Hf3ZrFe4 (I4/mmm)

This crystal was modelled from Hf3ZrFe4 (P4/mmm) by rearranging the Zr and Hf atoms into a pattern of space group I4/mmm.

The geometry is from r2SCAN (VASP, 450 eV cutoff) under symmetry constraints. Values from PBEsol (VASP) and the machine-learned potential SevenNet-0 follow a separate relaxation.

Computing times, on virtual CPUs of a shared AMD EPYC server
Method | k-points | One run
r2SCAN (VASP) | 7×7×7 | 5.3 min on 16 CPUs
PBEsol (VASP) | 7×7×7 | 2 min on 16 CPUs
r2SCAN-L (VASP) | 7×7×7 | 4.3 min on 8 CPUs
LAK (VASP) | 7×7×7 | 6.9 min on 8 CPUs
SevenNet-0 | n/a | under 1 s on 1 CPU
One run is the wall time to compute the 16-atom cell from scratch, at fixed geometry with those k-points, plus any analysis of its bands, orbitals and charges, which differs between methods.

The properties listed below are for a state with no moment on Fe. The density of states is a broadened average over interpolated bands, and can be 20% or more from the value at the Fermi level itself. The k-mesh alone can make changes of about 3% in the density of states, so its trend here is hardly resolved.

The crystal is tetragonal (I4/mmm). Its primitive cell in POSCAR format:
Hf3ZrFe4
1.0
-3.1276 3.1276 0
-3.1276 -3.1276 0
3.1276 0 12.5049
Fe Zr Hf
8 2 6
Direct
0.0626 0.5626 0.1251
0.5626 0.0626 0.1251
0.4368 0.9368 0.8736
0.9368 0.4368 0.8736
0.1868 0.6868 0.3736
0.6868 0.1868 0.3736
0.3126 0.8126 0.6251
0.8126 0.3126 0.6251
0.2498 0.2498 0.4996
0.9996 0.9996 0.9991
0.7496 0.7496 0.4991
0.4998 0.4998 0.9996
0.1247 0.1247 0.2494
0.6247 0.6247 0.2494
0.3751 0.3751 0.7502
0.8742 0.8742 0.7485

Property | r2SCAN | PBEsol | SevenNet-0
Formation energy (eV/atom) | −0.124 | −0.342 | −0.340
Volume per atom (Å³) | 15.29 | 14.90 | 15.77
Density of states within 0.4 eV of E_F (states/eV per atom) | 0.44 | 0.62 | n/a

It has no band gap in r2SCAN, and the states at the Fermi level are mainly Fe d. In Quantum ESPRESSO, PBEsol gives a formation energy of −0.270 eV/atom (while in VASP it gives −0.342 eV/atom). LAK in the program VASP disagrees on the density of states within 0.4 eV of E_F, giving 0.24 states/eV per atom.

At 0 K, SevenNet-0 finds it unstable against strain.